Relaxed structures: NbMoN2I2

In NbMoN2I2, every I atom was replaced by Cl or Br. Each began in the structure of NbMoN2I2, and the atoms and the lattice relaxed within its symmetry.

NbMoN2Br2 (P-6m2), held on the lattice of NbMoN2I2, relaxed in PBE+D3(BJ) (VASP):
{"group": "P-6m2", "cell": {"a": 3.225, "c": 11.287}, "sites": [["Br", "2g", 0, 0, 0.3316], ["Mo", "1d", "1/3", "2/3", 0.5], ["N", "2h", "1/3", "2/3", 0.0759], ["Nb", "1a", 0, 0, 0]]}
